Relaxed structures: Co2TiAl4

A uniaxial stress strained Co2TiAl4 along [001]. Positive strain is tensile. Indices refer to the conventional cell of the ordered crystal (Cm). The atoms and the rest of the lattice relaxed, so that the only stress is the imposed one.

Co2TiAl4 (Cm), relaxed in LDA (CP2K):
{"group": "Cm", "cell": {"a": 9.024, "b": 2.811, "c": 7.053, "beta": 92.29}, "sites": [["Al", "2a", 0.0782, 0.5, 0.7207], ["Al", "2a", 0.1982, 0.5, 0.1603], ["Al", "2a", 0.3097, 0, 0.8769], ["Al", "2a", 0.4341, 0, 0.2596], ["Co", "2a", 0.0138, 0, 0.0012], ["Co", "2a", 0.1225, 0, 0.4234], ["Ti", "2a", 0.3435, 0.5, 0.5578]]}

Co2TiAl4 (Cm), -0.75% uniaxial strain along [001], relaxed in r2SCAN (VASP):
{"group": "Cm", "cell": {"a": 9.182, "b": 2.858, "c": 7.08, "beta": 92.83}, "sites": [["Al", "2a", 0.0781, 0.5, 0.7214], ["Al", "2a", 0.1981, 0.5, 0.1591], ["Al", "2a", 0.3103, 0, 0.8774], ["Al", "2a", 0.4344, 0, 0.2597], ["Co", "2a", 0.014, 0, 0.0027], ["Co", "2a", 0.1223, 0, 0.4201], ["Ti", "2a", 0.3428, 0.5, 0.5596]]}

Co2TiAl4 (Cm), -0.75% uniaxial strain along [001], relaxed in PBEsol (VASP):
{"group": "Cm", "cell": {"a": 9.214, "b": 2.855, "c": 7.056, "beta": 93.21}, "sites": [["Al", "2a", 0.0755, 0.5, 0.7185], ["Al", "2a", 0.1982, 0.5, 0.1602], ["Al", "2a", 0.31, 0, 0.8769], ["Al", "2a", 0.4363, 0, 0.2619], ["Co", "2a", 0.0141, 0, 0.0004], ["Co", "2a", 0.1256, 0, 0.4245], ["Ti", "2a", 0.3403, 0.5, 0.5577]]}

Co2TiAl4 (Cm), -0.75% uniaxial strain along [001], relaxed in LDA (CP2K):
{"group": "Cm", "cell": {"a": 9.041, "b": 2.822, "c": 6.999, "beta": 92.61}, "sites": [["Al", "2a", 0.0773, 0.5, 0.7202], ["Al", "2a", 0.1984, 0.5, 0.1599], ["Al", "2a", 0.3096, 0, 0.8769], ["Al", "2a", 0.4346, 0, 0.2606], ["Co", "2a", 0.0135, 0, 0.0015], ["Co", "2a", 0.1238, 0, 0.4228], ["Ti", "2a", 0.3427, 0.5, 0.5581]]}

Co2TiAl4 (Cm), -1.5% uniaxial strain along [001], relaxed in r2SCAN (VASP):
{"group": "Cm", "cell": {"a": 9.205, "b": 2.867, "c": 7.027, "beta": 93.12}, "sites": [["Al", "2a", 0.0775, 0.5, 0.7208], ["Al", "2a", 0.1982, 0.5, 0.1588], ["Al", "2a", 0.3103, 0, 0.8775], ["Al", "2a", 0.4348, 0, 0.2605], ["Co", "2a", 0.0138, 0, 0.0027], ["Co", "2a", 0.1231, 0, 0.4199], ["Ti", "2a", 0.3423, 0.5, 0.5598]]}

Co2TiAl4 (Cm), -1.5% uniaxial strain along [001], relaxed in PBEsol (VASP):
{"group": "Cm", "cell": {"a": 9.236, "b": 2.868, "c": 7.002, "beta": 93.61}, "sites": [["Al", "2a", 0.0739, 0.5, 0.7175], ["Al", "2a", 0.1985, 0.5, 0.1593], ["Al", "2a", 0.3096, 0, 0.8768], ["Al", "2a", 0.4374, 0, 0.2638], ["Co", "2a", 0.0135, 0, 0.0006], ["Co", "2a", 0.1282, 0, 0.4244], ["Ti", "2a", 0.3389, 0.5, 0.5577]]}

Co2TiAl4 (Cm), -1.5% uniaxial strain along [001], relaxed in LDA (CP2K):
{"group": "Cm", "cell": {"a": 9.066, "b": 2.831, "c": 6.946, "beta": 92.95}, "sites": [["Al", "2a", 0.0765, 0.5, 0.7195], ["Al", "2a", 0.1985, 0.5, 0.1596], ["Al", "2a", 0.3096, 0, 0.8769], ["Al", "2a", 0.4352, 0, 0.2616], ["Co", "2a", 0.0134, 0, 0.0016], ["Co", "2a", 0.1249, 0, 0.4225], ["Ti", "2a", 0.3419, 0.5, 0.5584]]}

Co2TiAl4 (Cm), -2.25% uniaxial strain along [001], relaxed in r2SCAN (VASP):
{"group": "Cm", "cell": {"a": 9.228, "b": 2.876, "c": 6.973, "beta": 93.44}, "sites": [["Al", "2a", 0.0766, 0.5, 0.7201], ["Al", "2a", 0.1982, 0.5, 0.1584], ["Al", "2a", 0.3102, 0, 0.8775], ["Al", "2a", 0.4355, 0, 0.2617], ["Co", "2a", 0.0135, 0, 0.0027], ["Co", "2a", 0.1244, 0, 0.4197], ["Ti", "2a", 0.3416, 0.5, 0.5599]]}

Co2TiAl4 (Cm), -2.25% uniaxial strain along [001], relaxed in PBEsol (VASP):
{"group": "Cm", "cell": {"a": 9.259, "b": 2.882, "c": 6.949, "beta": 94.08}, "sites": [["Al", "2a", 0.0722, 0.5, 0.7164], ["Al", "2a", 0.1987, 0.5, 0.1583], ["Al", "2a", 0.3092, 0, 0.8766], ["Al", "2a", 0.4386, 0, 0.2659], ["Co", "2a", 0.0127, 0, 0.0008], ["Co", "2a", 0.131, 0, 0.4247], ["Ti", "2a", 0.3376, 0.5, 0.5574]]}

Co2TiAl4 (Cm), -2.25% uniaxial strain along [001], relaxed in LDA (CP2K):
{"group": "Cm", "cell": {"a": 9.088, "b": 2.843, "c": 6.893, "beta": 93.33}, "sites": [["Al", "2a", 0.0752, 0.5, 0.7186], ["Al", "2a", 0.1988, 0.5, 0.1589], ["Al", "2a", 0.3093, 0, 0.8769], ["Al", "2a", 0.4362, 0, 0.2631], ["Co", "2a", 0.013, 0, 0.0018], ["Co", "2a", 0.1268, 0, 0.4223], ["Ti", "2a", 0.3408, 0.5, 0.5584]]}

Co2TiAl4 (Cm), -2.25% uniaxial strain along [001], other dimensions held, relaxed in r2SCAN (VASP):
{"group": "Cm", "cell": {"a": 9.162, "b": 2.848, "c": 6.973, "beta": 92.48}, "sites": [["Al", "2a", 0.0786, 0.5, 0.7211], ["Al", "2a", 0.1983, 0.5, 0.159], ["Al", "2a", 0.3103, 0, 0.8775], ["Al", "2a", 0.4337, 0, 0.2598], ["Co", "2a", 0.0139, 0, 0.0027], ["Co", "2a", 0.1215, 0, 0.4199], ["Ti", "2a", 0.3437, 0.5, 0.5601]]}

Co2TiAl4 (Cm), -2.25% uniaxial strain along [001], other dimensions held, relaxed in PBEsol (VASP):
{"group": "Cm", "cell": {"a": 9.188, "b": 2.846, "c": 6.949, "beta": 92.8}, "sites": [["Al", "2a", 0.0758, 0.5, 0.7183], ["Al", "2a", 0.1985, 0.5, 0.1597], ["Al", "2a", 0.3099, 0, 0.8769], ["Al", "2a", 0.4357, 0, 0.2623], ["Co", "2a", 0.0138, 0, 0.0008], ["Co", "2a", 0.1252, 0, 0.4236], ["Ti", "2a", 0.341, 0.5, 0.5584]]}

Co2TiAl4 (Cm), -2.25% uniaxial strain along [001], other dimensions held, relaxed in LDA (CP2K):
{"group": "Cm", "cell": {"a": 9.027, "b": 2.811, "c": 6.894, "beta": 92.22}, "sites": [["Al", "2a", 0.0783, 0.5, 0.7201], ["Al", "2a", 0.1985, 0.5, 0.1599], ["Al", "2a", 0.3098, 0, 0.8771], ["Al", "2a", 0.4337, 0, 0.2603], ["Co", "2a", 0.0136, 0, 0.0016], ["Co", "2a", 0.1223, 0, 0.4222], ["Ti", "2a", 0.3438, 0.5, 0.5588]]}
